Relaxed structures: B3BiAsSb

Films of B3BiAsSb with (11-20) faces were cut to different thicknesses. Each has the bulk's composition, and bare surfaces. Indices refer to the conventional cell of the ordered crystal (P3m1). The in-plane lattice was held at the bulk's, and all atoms relaxed.

B3BiAsSb (P3m1), relaxed in PBEsol (GPAW):
{"group": "P3m1", "cell": {"a": 3.645, "c": 8.933}, "sites": [["As", "1a", 0, 0, 0.7506], ["B", "1a", 0, 0, 0.9794], ["B", "1b", "1/3", "2/3", 0.3402], ["B", "1c", "2/3", "1/3", 0.6786], ["Bi", "1b", "1/3", "2/3", 0.0765], ["Sb", "1c", "2/3", "1/3", 0.4247]]}

The (11-20) surface of B3BiAsSb (P3m1), 3.7 Å film, relaxed in PBEsol (GPAW):
12
Lattice="8.9327 0 0 0 6.3128 0 0 0 14.8258" pbc="T T F"
Bi 8.111 1.271 6.107
Sb 5.053 5.36 6.312
As 2.117 3.336 6.666
B 6.034 0.887 7.089
B 0.212 3.037 7.223
B 3.038 5.047 7.214
B 3.038 1.89 7.612
B 0.212 6.194 7.603
B 6.034 4.043 7.737
As 2.117 0.18 8.159
Sb 5.053 2.204 8.514
Bi 8.111 4.427 8.719

The (11-20) surface of B3BiAsSb (P3m1), 5.5 Å film, relaxed in PBEsol (GPAW):
18
Lattice="8.9327 0 0 0 6.3128 0 0 0 16.6515" pbc="T T F"
Bi 8.243 1.003 6.121
Sb 5.032 5.292 6.346
As 2.28 3.287 6.544
B 6.034 0.87 6.899
B 0.346 2.958 6.856
B 3.043 5.01 7.452
B 8.92 0.232 8.326
As 2.023 0.259 8.326
B 2.718 2.192 8.326
Sb 5.048 2.248 8.326
Bi 8.146 4.336 8.326
B 5.818 4.395 8.326
B 3.043 5.01 9.199
B 6.034 0.87 9.752
B 0.346 2.958 9.795
As 2.28 3.287 10.108
Sb 5.032 5.292 10.305
Bi 8.243 1.003 10.531

The (11-20) surface of B3BiAsSb (P3m1), 7.3 Å film, relaxed in PBEsol (GPAW):
24
Lattice="8.9327 0 0 0 6.3128 0 0 0 18.4773" pbc="T T F"
Bi 8.268 0.981 6.063
Sb 5.081 5.258 6.276
As 2.285 3.201 6.613
B 6.036 0.886 6.835
B 0.294 2.94 6.852
B 2.998 5.097 7.111
B 0.089 0.148 8.228
Sb 5.103 2.185 8.344
B 5.831 4.303 8.261
Bi 8.165 4.312 8.302
As 2.143 0.118 8.373
B 2.837 2.137 8.392
As 2.143 3.274 10.105
B 2.837 5.293 10.085
Sb 5.103 5.342 10.133
B 5.831 1.147 10.217
Bi 8.165 1.156 10.175
B 0.089 3.304 10.249
B 2.998 1.94 11.366
B 6.036 4.042 11.643
B 0.294 6.096 11.625
As 2.285 0.045 11.864
Sb 5.081 2.102 12.202
Bi 8.268 4.137 12.415
